Relaxed structures: Co4PtNi

Films of Co4PtNi with (11-20) faces were cut to different thicknesses. Each has the bulk's composition, and bare surfaces. The in-plane lattice was held at the bulk's, and all atoms relaxed.

Co4PtNi (P6/mmm), spin-polarized, relaxed in r2SCAN:
{"group": "P6/mmm", "cell": {"a": 4.045, "c": 4.983}, "sites": [["Co", "4h", "1/3", "2/3", 0.2401], ["Ni", "1a", 0, 0, 0], ["Pt", "1b", 0, 0, 0.5]]}

The (11-20) surface of Co4PtNi (P6/mmm), 4.0 Å film, spin-polarized, relaxed in r2SCAN:
12
Lattice="4.9835 0 0 0 7.006 0 0 0 14.9915" pbc="T T F"
Co 1.197 1.227 6.466
Co 3.787 1.227 6.466
Co 1.197 5.779 6.466
Co 3.787 5.779 6.466
Pt 2.492 3.503 6.649
Ni 0 3.503 6.735
Ni 0 0 8.256
Pt 2.492 0 8.342
Co 1.197 2.276 8.525
Co 3.787 2.276 8.525
Co 1.197 4.73 8.525
Co 3.787 4.73 8.525

The (11-20) surface of Co4PtNi (P6/mmm), 4.0 Å film, spin-polarized, relaxed in PBEsol:
12
Lattice="4.9801 0 0 0 6.8988 0 0 0 14.9915" pbc="T T F"
Co 1.182 1.224 6.475
Co 3.798 1.224 6.475
Co 1.182 5.675 6.475
Co 3.798 5.675 6.475
Ni 0 3.449 6.745
Pt 2.49 3.449 6.663
Ni 0 0 8.247
Pt 2.49 0 8.329
Co 1.182 2.225 8.517
Co 3.798 2.225 8.517
Co 1.182 4.673 8.517
Co 3.798 4.673 8.517

The (11-20) surface of Co4PtNi (P6/mmm), 6.0 Å film, spin-polarized, relaxed in r2SCAN:
18
Lattice="4.9835 0 0 0 7.006 0 0 0 16.983" pbc="T T F"
Co 1.201 1.193 6.477
Co 3.783 1.193 6.477
Co 1.201 5.813 6.477
Co 3.783 5.813 6.477
Ni 0 3.503 6.649
Pt 2.492 3.503 6.554
Ni 0 0 8.492
Pt 2.492 0 8.492
Co 1.194 2.32 8.492
Co 3.79 2.32 8.492
Co 1.194 4.686 8.492
Co 3.79 4.686 8.492
Ni 0 3.503 10.334
Pt 2.492 3.503 10.429
Co 1.201 1.193 10.506
Co 3.783 1.193 10.506
Co 1.201 5.813 10.506
Co 3.783 5.813 10.506

The (11-20) surface of Co4PtNi (P6/mmm), 6.0 Å film, spin-polarized, relaxed in PBEsol:
18
Lattice="4.9801 0 0 0 6.8988 0 0 0 16.983" pbc="T T F"
Co 1.194 1.182 6.498
Co 3.786 1.182 6.498
Co 1.194 5.717 6.498
Co 3.786 5.717 6.498
Ni 0 3.449 6.633
Pt 2.49 3.449 6.563
Ni 0 0 8.492
Pt 2.49 0 8.492
Co 1.19 2.282 8.492
Co 3.79 2.282 8.492
Co 1.19 4.616 8.492
Co 3.79 4.616 8.492
Ni 0 3.449 10.35
Pt 2.49 3.449 10.42
Co 1.194 1.182 10.485
Co 3.786 1.182 10.485
Co 1.194 5.717 10.485
Co 3.786 5.717 10.485

The (11-20) surface of Co4PtNi (P6/mmm), 8.0 Å film, spin-polarized, relaxed in r2SCAN:
24
Lattice="4.9835 0 0 0 7.006 0 0 0 18.9745" pbc="T T F"
Co 1.201 1.203 6.464
Co 3.782 1.203 6.464
Pt 2.492 3.503 6.544
Co 1.201 5.803 6.464
Co 3.782 5.803 6.464
Ni 0 3.503 6.628
Ni 0 0 8.445
Pt 2.492 0 8.454
Co 1.192 2.334 8.482
Co 3.792 2.334 8.482
Co 1.192 4.672 8.482
Co 3.792 4.672 8.482
Co 1.192 1.169 10.493
Co 3.792 1.169 10.493
Ni 0 3.503 10.53
Pt 2.492 3.503 10.521
Co 1.192 5.837 10.493
Co 3.792 5.837 10.493
Ni 0 0 12.347
Pt 2.492 0 12.43
Co 1.201 2.3 12.511
Co 3.782 2.3 12.511
Co 1.201 4.706 12.511
Co 3.782 4.706 12.511

The (11-20) surface of Co4PtNi (P6/mmm), 8.0 Å film, spin-polarized, relaxed in PBEsol:
24
Lattice="4.9801 0 0 0 6.8988 0 0 0 18.9745" pbc="T T F"
Co 1.202 1.191 6.5
Co 3.778 1.191 6.5
Co 1.202 5.708 6.5
Co 3.778 5.708 6.5
Ni 0 3.449 6.642
Pt 2.49 3.449 6.575
Ni 0 0 8.43
Pt 2.49 0 8.459
Co 1.188 2.295 8.496
Co 3.792 2.295 8.496
Co 1.188 4.604 8.496
Co 3.792 4.604 8.496
Co 1.188 1.155 10.479
Co 3.792 1.155 10.479
Ni 0 3.449 10.545
Pt 2.49 3.449 10.515
Co 1.188 5.744 10.479
Co 3.792 5.744 10.479
Ni 0 0 12.332
Pt 2.49 0 12.4
Co 1.202 2.259 12.475
Co 3.778 2.259 12.475
Co 1.202 4.64 12.475
Co 3.778 4.64 12.475
